Relaxed structures: YbBi2O4I

In YbBi2O4I, one O atom in 16 was replaced by N or S. All runs used one cell of 32 atoms, in which the atoms and the lattice relaxed.

YbBi2O4I (P4/mmm), relaxed in r2SCAN:
{"group": "P4/mmm", "cell": {"a": 3.89, "c": 9.718}, "sites": [["Bi", "2h", 0.5, 0.5, 0.2523], ["I", "1b", 0, 0, 0.5], ["O", "4i", 0, 0.5, 0.14], ["Yb", "1a", 0, 0, 0]]}

YbBi2O4I (P4/mmm), relaxed in PBEsol:
{"group": "P4/mmm", "cell": {"a": 3.875, "c": 9.511}, "sites": [["Bi", "2h", 0.5, 0.5, 0.2581], ["I", "1b", 0, 0, 0.5], ["O", "4i", 0, 0.5, 0.1422], ["Yb", "1a", 0, 0, 0]]}

YbBi2O4I (P4/mmm), relaxed in r2SCAN+D3(BJ):
{"group": "P4/mmm", "cell": {"a": 3.878, "c": 9.585}, "sites": [["Bi", "2h", 0.5, 0.5, 0.2554], ["I", "1b", 0, 0, 0.5], ["O", "4i", 0, 0.5, 0.1413], ["Yb", "1a", 0, 0, 0]]}

YbBi2O4I (P4/mmm), relaxed in HSEsol:
{"group": "P4/mmm", "cell": {"a": 3.845, "c": 9.561}, "sites": [["Bi", "2h", 0.5, 0.5, 0.2546], ["I", "1b", 0, 0, 0.5], ["O", "4i", 0, 0.5, 0.1415], ["Yb", "1a", 0, 0, 0]]}

YbBi2O4I (P4/mmm), relaxed in HSE06:
{"group": "P4/mmm", "cell": {"a": 3.879, "c": 9.81}, "sites": [["Bi", "2h", 0.5, 0.5, 0.2498], ["I", "1b", 0, 0, 0.5], ["O", "4i", 0, 0.5, 0.1401], ["Yb", "1a", 0, 0, 0]]}

N substituting for O in YbBi2O4I (P4/mmm), 1 in 16, relaxed in r2SCAN:
32
Lattice="0 7.8164 0 -7.7638 0 0 3.8819 3.9082 9.6985" pbc="T T T"
Yb 0 3.93 0.001
Yb 0 7.795 0.001
O -3.882 1.954 1.312
N 0 1.954 1.305
O -5.806 3.934 1.361
O -1.958 3.934 1.361
O -3.882 5.862 1.359
O 0 5.862 1.382
O -5.806 7.79 1.361
O -1.958 7.79 1.361
Bi -5.845 1.954 2.416
Bi -1.919 1.954 2.416
Bi -5.818 5.862 2.465
Bi -1.946 5.862 2.465
I -3.882 3.91 4.874
I 0 3.904 4.873
I -3.882 7.815 4.874
I 0 7.82 4.873
Bi -1.936 9.771 7.244
Bi 1.936 9.771 7.244
Bi -1.943 5.862 7.256
Bi 1.943 5.862 7.256
O -1.941 3.908 8.331
O 1.941 3.908 8.331
O 0 5.862 8.345
O -1.941 7.817 8.331
O 1.941 7.817 8.331
O 0 9.771 8.335
O -3.882 5.862 8.361
O -3.882 9.771 8.361
Yb 0 7.825 9.695
Yb 0 11.716 9.695

N substituting for O in YbBi2O4I (P4/mmm), 1 in 16, relaxed in PBEsol:
32
Lattice="0 7.7824 0 -7.7328 0 0 3.8664 3.8912 9.4973" pbc="T T T"
Yb 0 3.912 0.001
Yb 0 7.762 0.001
O -3.866 1.946 1.307
N 0 1.946 1.299
O -5.785 3.916 1.354
O -1.948 3.916 1.354
O -3.866 5.837 1.355
O 0 5.837 1.375
O -5.785 7.758 1.354
O -1.948 7.758 1.354
Bi -5.823 1.946 2.42
Bi -1.91 1.946 2.42
Bi -5.796 5.837 2.47
Bi -1.937 5.837 2.47
I -3.866 3.891 4.77
I 0 3.882 4.764
I -3.866 7.783 4.77
I 0 7.792 4.764
Bi -1.929 9.728 7.04
Bi 1.929 9.728 7.04
Bi -1.935 5.837 7.052
Bi 1.935 5.837 7.052
O -1.934 3.891 8.138
O 1.934 3.891 8.138
O -1.934 7.782 8.138
O 1.934 7.782 8.138
O 0 9.728 8.143
O -3.866 5.837 8.163
O 0 5.837 8.154
O -3.866 9.728 8.166
Yb 0 7.79 9.495
Yb 0 11.666 9.495

N substituting for O in YbBi2O4I (P4/mmm), 1 in 16, relaxed in r2SCAN+D3(BJ):
32
Lattice="0 7.7897 0 -7.7396 0 0 3.8698 3.8949 9.5715" pbc="T T T"
Yb 0 3.916 0.002
Yb 0 7.769 0.002
O -3.87 1.947 1.309
N 0 1.947 1.301
O -5.788 3.921 1.356
O -1.952 3.921 1.356
O -3.87 5.842 1.354
O 0 5.842 1.377
O -5.788 7.764 1.356
O -1.952 7.764 1.356
Bi -5.827 1.947 2.413
Bi -1.913 1.947 2.413
Bi -5.799 5.842 2.461
Bi -1.94 5.842 2.461
I -3.87 3.895 4.804
I 0 3.891 4.807
I -3.87 7.79 4.804
I 0 7.794 4.807
Bi -1.936 5.842 7.134
Bi 1.936 5.842 7.134
Bi -1.93 9.737 7.122
Bi 1.93 9.737 7.122
O -1.935 3.894 8.21
O 1.935 3.894 8.21
O -3.87 5.842 8.238
O 0 5.842 8.223
O -1.935 7.79 8.21
O 1.935 7.79 8.21
O -3.87 9.737 8.239
O 0 9.737 8.213
Yb 0 7.799 9.569
Yb 0 11.675 9.569

N substituting for O in YbBi2O4I (P4/mmm), 1 in 16, relaxed in HSE06:
32
Lattice="0 7.8131 0 -7.762 0 0 3.881 3.9065 9.6544" pbc="T T T"
Yb 0 3.945 -0.001
Yb 0 7.775 -0.001
N 0 1.953 1.276
O -3.881 1.953 1.35
O -5.8 3.928 1.371
O -1.962 3.928 1.371
O -3.881 5.86 1.363
O 0 5.86 1.393
O -5.8 7.791 1.371
O -1.962 7.791 1.371
Bi -5.826 1.953 2.402
Bi -1.936 1.953 2.402
Bi -5.814 5.86 2.459
Bi -1.948 5.86 2.459
I -3.881 3.896 4.797
I -3.881 7.823 4.797
I 0 3.913 4.883
I 0 7.807 4.883
Bi -1.936 5.86 7.235
Bi 1.936 5.86 7.235
Bi -1.934 9.766 7.198
Bi 1.934 9.766 7.198
O -1.941 3.903 8.273
O 1.941 3.903 8.273
O 0 5.86 8.28
O -1.941 7.817 8.273
O 1.941 7.817 8.273
O -3.881 9.766 8.31
O 0 9.766 8.273
O -3.881 5.86 8.405
Yb 0 7.839 9.65
Yb 0 11.694 9.65

S substituting for O in YbBi2O4I (P4/mmm), 1 in 16, relaxed in r2SCAN:
32
Lattice="0 7.8076 0 -7.972 0 0 3.986 3.9038 9.7424" pbc="T T T"
Yb -3.986 3.926 0
Yb -3.986 7.785 0
O -3.986 1.952 1.333
O 0 5.856 1.299
S 0 1.952 1.449
O -5.892 3.908 1.398
O -2.08 3.908 1.398
O -3.986 5.856 1.375
O -5.892 7.803 1.398
O -2.08 7.803 1.398
Bi -5.976 5.856 2.43
Bi -1.996 5.856 2.43
Bi -5.741 1.952 2.606
Bi -2.231 1.952 2.606
I -3.986 3.945 4.93
I 0 3.904 4.911
I -3.986 7.767 4.93
I 0 7.808 4.911
Bi -1.932 9.76 7.234
Bi 1.932 9.76 7.234
Bi -1.977 5.856 7.314
Bi 1.977 5.856 7.314
O -3.986 9.76 8.235
O -3.986 5.856 8.314
O 0 9.76 8.342
O -1.992 3.872 8.378
O 1.992 3.872 8.378
O 0 5.856 8.394
O -1.992 7.84 8.378
O 1.992 7.84 8.378
Yb -3.986 7.948 9.591
Yb -3.986 11.571 9.591

S substituting for O in YbBi2O4I (P4/mmm), 1 in 16, relaxed in PBEsol:
32
Lattice="0 7.7768 0 -7.924 0 0 3.962 3.8884 9.5599" pbc="T T T"
Yb -3.962 3.91 0.001
Yb -3.962 7.755 0.001
O -3.962 1.944 1.33
O 0 5.833 1.297
S 0 1.944 1.438
O -5.873 3.885 1.392
O -2.051 3.885 1.392
O -3.962 5.833 1.368
O -5.873 7.78 1.392
O -2.051 7.78 1.392
Bi -5.946 5.833 2.434
Bi -1.978 5.833 2.434
Bi -5.71 1.944 2.617
Bi -2.214 1.944 2.617
I -3.962 3.941 4.843
I 0 3.891 4.801
I -3.962 7.725 4.843
I 0 7.774 4.801
Bi -1.92 9.721 7.047
Bi 1.92 9.721 7.047
Bi -1.965 5.833 7.131
Bi 1.965 5.833 7.131
O -3.962 5.833 8.15
O -3.962 9.721 8.054
O -1.978 3.856 8.201
O 1.978 3.856 8.201
O 0 5.833 8.222
O -1.978 7.81 8.201
O 1.978 7.81 8.201
O 0 9.721 8.168
Yb -3.962 7.919 9.408
Yb -3.962 11.523 9.408

S substituting for O in YbBi2O4I (P4/mmm), 1 in 16, relaxed in r2SCAN+D3(BJ):
32
Lattice="0 7.7848 0 -7.9392 0 0 3.9696 3.8924 9.6267" pbc="T T T"
Yb -3.97 3.915 0
Yb -3.97 7.762 0
O -3.97 1.946 1.327
O 0 5.839 1.299
S 0 1.946 1.442
O -5.872 3.896 1.393
O -2.067 3.896 1.393
O -3.97 5.839 1.37
O -5.872 7.781 1.393
O -2.067 7.781 1.393
Bi -5.952 5.839 2.428
Bi -1.987 5.839 2.428
Bi -5.72 1.946 2.6
Bi -2.219 1.946 2.6
I 0 3.894 4.84
I 0 7.783 4.84
I -3.97 3.939 4.879
I -3.97 7.739 4.879
Bi -1.926 9.731 7.124
Bi 1.926 9.731 7.124
Bi -1.969 5.839 7.203
Bi 1.969 5.839 7.203
O -3.97 9.731 8.125
O -3.97 5.839 8.206
O 0 9.731 8.232
O -1.983 3.86 8.267
O 1.983 3.86 8.267
O 0 5.839 8.284
O -1.983 7.817 8.267
O 1.983 7.817 8.267
Yb -3.97 7.924 9.479
Yb -3.97 11.538 9.479

S substituting for O in YbBi2O4I (P4/mmm), 1 in 16, relaxed in HSEsol:
32
Lattice="0 7.7302 0 -7.8709 0 0 3.9355 3.8651 9.5567" pbc="T T T"
Yb -3.935 3.883 0.002
Yb -3.935 7.712 0.002
O -3.935 1.933 1.342
O 0 5.798 1.302
S 0 1.933 1.428
O -5.841 3.86 1.395
O -2.03 3.86 1.395
O -3.935 5.798 1.36
O -5.841 7.735 1.395
O -2.03 7.735 1.395
Bi -5.906 5.798 2.412
Bi -1.965 5.798 2.412
Bi -5.669 1.933 2.598
Bi -2.201 1.933 2.598
I -3.935 3.914 4.84
I 0 3.863 4.784
I -3.935 7.681 4.84
I 0 7.733 4.784
Bi -1.908 9.663 7.069
Bi 1.908 9.663 7.069
Bi -1.954 5.798 7.15
Bi 1.954 5.798 7.15
O -3.935 5.798 8.148
O -3.935 9.663 8.057
O -1.963 3.831 8.194
O 1.963 3.831 8.194
O 0 5.798 8.215
O -1.963 7.764 8.194
O 1.963 7.764 8.194
O 0 9.663 8.167
Yb -3.935 7.872 9.41
Yb -3.935 11.454 9.41

S substituting for O in YbBi2O4I (P4/mmm), 1 in 16, relaxed in HSE06:
32
Lattice="0 7.7896 0 -7.9552 0 0 3.9776 3.8948 9.756" pbc="T T T"
Yb -3.978 3.913 0
Yb -3.978 7.771 0
O 0 5.842 1.317
O -3.978 1.947 1.362
O -5.897 3.892 1.413
O -2.058 3.892 1.413
O -3.978 5.842 1.378
O -5.897 7.792 1.413
O -2.058 7.792 1.413
S 0 1.947 1.454
Bi -5.968 5.842 2.429
Bi -1.988 5.842 2.429
Bi -5.726 1.947 2.615
Bi -2.229 1.947 2.615
I -3.978 3.935 4.926
I 0 3.892 4.902
I -3.978 7.749 4.926
I 0 7.792 4.902
Bi -1.975 5.842 7.331
Bi 1.975 5.842 7.331
Bi -1.929 9.737 7.251
Bi 1.929 9.737 7.251
O -3.978 9.737 8.24
O -3.978 5.842 8.323
O 0 9.737 8.344
O -1.984 3.861 8.378
O 1.984 3.861 8.378
O 0 5.842 8.395
O -1.984 7.823 8.378
O 1.984 7.823 8.378
Yb -3.978 7.93 9.606
Yb -3.978 11.544 9.606
